Relaxed structures: NbMn2Al

Biaxial strain was applied to NbMn2Al in the (001) plane. Positive strain is tensile. The atoms and the rest of the lattice relaxed, so that the only stress is the imposed one.

NbMn2Al (Fm-3m), -0.5% biaxial strain in the (001) plane, spin-polarized, relaxed in PBE (GPAW):
{"group": "I4/mmm", "cell": {"a": 4.22, "c": 6.027}, "sites": [["Al", "2a", 0, 0, 0], ["Mn", "4d", 0, 0.5, 0.25], ["Nb", "2b", 0, 0, 0.5]]}

NbMn2Al (Fm-3m), +0.5% biaxial strain in the (001) plane, spin-polarized, relaxed in PBE (GPAW):
{"group": "I4/mmm", "cell": {"a": 4.262, "c": 5.97}, "sites": [["Al", "2a", 0, 0, 0], ["Mn", "4d", 0, 0.5, 0.25], ["Nb", "2b", 0, 0, 0.5]]}

NbMn2Al (Fm-3m), +1% biaxial strain in the (001) plane, spin-polarized, relaxed in PBE (GPAW):
{"group": "I4/mmm", "cell": {"a": 4.283, "c": 5.943}, "sites": [["Al", "2a", 0, 0, 0], ["Mn", "4d", 0, 0.5, 0.25], ["Nb", "2b", 0, 0, 0.5]]}

NbMn2Al (Fm-3m), +1% biaxial strain in the (001) plane, other dimensions held, spin-polarized, relaxed in PBE (GPAW):
{"group": "I4/mmm", "cell": {"a": 4.283, "c": 5.998}, "sites": [["Al", "2a", 0, 0, 0], ["Mn", "4d", 0, 0.5, 0.25], ["Nb", "2b", 0, 0, 0.5]]}
